Trigonal Au2Cu3InSn6 from first principles

The starting structure is that of AuSn (P6_3/mmc), with 1/2 of the Au replaced by Cu and 1/6 of the Au replaced by In in one ordered arrangement.

r2SCAN: meta-GGA DFT (our DFT code), gave the structure
PBEsol: plane-wave DFT (our DFT code), relaxed for itself
PET-OMat-S: machine-learned potential, relaxed for itself
HSE12: hybrid DFT (our DFT code), at the r2SCAN geometry

Computing times, on virtual CPUs of a shared AMD EPYC server
Method | k-points | One run
r2SCAN (our DFT code) | 8×8×2 | 62 s on 1 CPU
r2SCAN (VASP) | 8×8×2 | not given
PBEsol (our DFT code) | 8×8×2 | 41 s on 1 CPU
r2SCAN+SOC (our DFT code) | 8×8×2 | 91 s on 2 CPUs
HSE06 (our DFT code) | 8×8×2 | 82 s on 8 CPUs
HSE12 (our DFT code) | 8×8×2 | 74 s on 8 CPUs
PET-OMat-S | n/a | under 1 s on 1 CPU
One run is the wall time to compute the 12-atom cell from scratch, at fixed geometry with those k-points, plus any analysis of its bands, orbitals and charges, which differs between methods.

HSE12 tends to make a metal's bands too wide and its moments too large, so a GGA is often nearer to measurement. HSE12 is a refit of the screened hybrid HSE06, with more exact exchange. The density of states is a broadened average over interpolated bands, and can be 20% or more from the value at the Fermi level itself.

data_Au2Cu3InSn6
_symmetry_space_group_name_H-M 'P-3m1'
_symmetry_Int_Tables_number 164
_cell_length_a 4.32
_cell_length_b 4.32
_cell_length_c 16.004
_cell_angle_alpha 90
_cell_angle_beta 90
_cell_angle_gamma 120
loop_
_atom_site_label
_atom_site_fract_x
_atom_site_fract_y
_atom_site_fract_z
Cu1 0 0 0.1705
Cu2 0 0 0.5
In1 0 0 0
Sn1 0.3333 0.6667 0.1085
Sn2 0.6667 0.3333 0.247
Sn3 0.3333 0.6667 0.4276
Au1 0 0 0.3368

Property | r2SCAN | PBEsol | PET-OMat-S | HSE12
Formation energy (eV/atom) | −0.019 | −0.085 | −0.069 | n/a
Volume per atom (Å³) | 21.55 | 21.16 | 22.36 | n/a
Bulk modulus (GPa) | n/a | 81 | 66 | n/a
Density of states within 0.4 eV of E_F (states/eV per atom) | 0.38 | 0.40 | n/a | 0.33
Highest phonon at Γ (cm⁻¹) | n/a | 208 | 193 | n/a

It has no band gap in r2SCAN. It has none in HSE06 or HSE12 either.

At 0 K, PBEsol finds no imaginary vibration at the zone centre.